Relaxed structures: SiN2

A uniaxial stress strained SiN2 along [001]. Positive strain is tensile. The atoms and the rest of the lattice relaxed, so that the only stress is the imposed one.

SiN2 (Pa-3), relaxed in mBEEF (VASP):
{"group": "Pa-3", "cell": {"a": 4.43}, "sites": [["N", "8c", 0.0961, 0.5961, 0.9039], ["Si", "4a", 0, 0, 0]]}

SiN2 (Pa-3), -2.4% uniaxial strain along [001], relaxed in HSE06 (VASP):
{"group": "Pbca", "cell": {"a": 4.313, "b": 4.436, "c": 4.437}, "sites": [["N", "8c", 0.0957, 0.595, 0.9052], ["Si", "4a", 0, 0, 0]]}

SiN2 (Pa-3), -2.4% uniaxial strain along [001], relaxed in PBEsol (Quantum ESPRESSO):
{"group": "Pbca", "cell": {"a": 4.336, "b": 4.459, "c": 4.459}, "sites": [["N", "8c", 0.0956, 0.5949, 0.9052], ["Si", "4a", 0, 0, 0]]}

SiN2 (Pa-3), -2.4% uniaxial strain along [001], relaxed in r2SCAN (VASP):
{"group": "Pbca", "cell": {"a": 4.334, "b": 4.458, "c": 4.458}, "sites": [["N", "8c", 0.0966, 0.5958, 0.9044], ["Si", "4a", 0, 0, 0]]}

SiN2 (Pa-3), -2.4% uniaxial strain along [001], relaxed in mBEEF (VASP):
{"group": "Pbca", "cell": {"a": 4.324, "b": 4.447, "c": 4.448}, "sites": [["N", "8c", 0.0969, 0.5961, 0.9041], ["Si", "4a", 0, 0, 0]]}

SiN2 (Pa-3), -1.2% uniaxial strain along [001], relaxed in HSE06 (VASP):
{"group": "Pbca", "cell": {"a": 4.366, "b": 4.428, "c": 4.428}, "sites": [["N", "8c", 0.0954, 0.595, 0.9051], ["Si", "4a", 0, 0, 0]]}

SiN2 (Pa-3), -1.2% uniaxial strain along [001], relaxed in PBEsol (Quantum ESPRESSO):
{"group": "Pbca", "cell": {"a": 4.389, "b": 4.45, "c": 4.45}, "sites": [["N", "8c", 0.0953, 0.5949, 0.9052], ["Si", "4a", 0, 0, 0]]}

SiN2 (Pa-3), -1.2% uniaxial strain along [001], relaxed in r2SCAN (VASP):
{"group": "Pbca", "cell": {"a": 4.388, "b": 4.449, "c": 4.449}, "sites": [["N", "8c", 0.0963, 0.5958, 0.9043], ["Si", "4a", 0, 0, 0]]}

SiN2 (Pa-3), -1.2% uniaxial strain along [001], relaxed in mBEEF (VASP):
{"group": "Pbca", "cell": {"a": 4.377, "b": 4.439, "c": 4.439}, "sites": [["N", "8c", 0.0966, 0.5961, 0.904], ["Si", "4a", 0, 0, 0]]}

SiN2 (Pa-3), +1.2% uniaxial strain along [001], relaxed in HSE06 (VASP):
{"group": "Pbca", "cell": {"a": 4.411, "b": 4.411, "c": 4.472}, "sites": [["N", "8c", 0.095, 0.5951, 0.9055], ["Si", "4a", 0, 0, 0]]}

SiN2 (Pa-3), +1.2% uniaxial strain along [001], relaxed in PBEsol (Quantum ESPRESSO):
{"group": "Pbca", "cell": {"a": 4.434, "b": 4.434, "c": 4.496}, "sites": [["N", "8c", 0.0949, 0.595, 0.9056], ["Si", "4a", 0, 0, 0]]}

SiN2 (Pa-3), +1.2% uniaxial strain along [001], relaxed in r2SCAN (VASP):
{"group": "Pbca", "cell": {"a": 4.433, "b": 4.433, "c": 4.494}, "sites": [["N", "8c", 0.0959, 0.596, 0.9047], ["Si", "4a", 0, 0, 0]]}

SiN2 (Pa-3), +1.2% uniaxial strain along [001], relaxed in mBEEF (VASP):
{"group": "Pbca", "cell": {"a": 4.422, "b": 4.422, "c": 4.484}, "sites": [["N", "8c", 0.0962, 0.5963, 0.9044], ["Si", "4a", 0, 0, 0]]}

SiN2 (Pa-3), +2.4% uniaxial strain along [001], relaxed in HSE06 (VASP):
{"group": "Pbca", "cell": {"a": 4.404, "b": 4.404, "c": 4.525}, "sites": [["N", "8c", 0.0951, 0.5953, 0.9061], ["Si", "4a", 0, 0, 0]]}

SiN2 (Pa-3), +2.4% uniaxial strain along [001], relaxed in PBEsol (Quantum ESPRESSO):
{"group": "Pbca", "cell": {"a": 4.427, "b": 4.427, "c": 4.549}, "sites": [["N", "8c", 0.095, 0.5952, 0.9061], ["Si", "4a", 0, 0, 0]]}

SiN2 (Pa-3), +2.4% uniaxial strain along [001], relaxed in r2SCAN (VASP):
{"group": "Pbca", "cell": {"a": 4.425, "b": 4.425, "c": 4.547}, "sites": [["N", "8c", 0.096, 0.5962, 0.9053], ["Si", "4a", 0, 0, 0]]}

SiN2 (Pa-3), +2.4% uniaxial strain along [001], relaxed in mBEEF (VASP):
{"group": "Pbca", "cell": {"a": 4.415, "b": 4.415, "c": 4.537}, "sites": [["N", "8c", 0.0963, 0.5965, 0.905], ["Si", "4a", 0, 0, 0]]}

SiN2 (Pa-3), +2.4% uniaxial strain along [001], other dimensions held, relaxed in HSE06 (VASP):
{"group": "Pbca", "cell": {"a": 4.419, "b": 4.419, "c": 4.525}, "sites": [["N", "8c", 0.095, 0.5952, 0.9061], ["Si", "4a", 0, 0, 0]]}

SiN2 (Pa-3), +2.4% uniaxial strain along [001], other dimensions held, relaxed in PBEsol (Quantum ESPRESSO):
{"group": "Pbca", "cell": {"a": 4.442, "b": 4.442, "c": 4.549}, "sites": [["N", "8c", 0.0949, 0.5951, 0.9062], ["Si", "4a", 0, 0, 0]]}

SiN2 (Pa-3), +2.4% uniaxial strain along [001], other dimensions held, relaxed in r2SCAN (VASP):
{"group": "Pbca", "cell": {"a": 4.441, "b": 4.441, "c": 4.547}, "sites": [["N", "8c", 0.0959, 0.5961, 0.9053], ["Si", "4a", 0, 0, 0]]}

SiN2 (Pa-3), +2.4% uniaxial strain along [001], other dimensions held, relaxed in mBEEF (VASP):
{"group": "Pbca", "cell": {"a": 4.43, "b": 4.43, "c": 4.537}, "sites": [["N", "8c", 0.0962, 0.5964, 0.905], ["Si", "4a", 0, 0, 0]]}
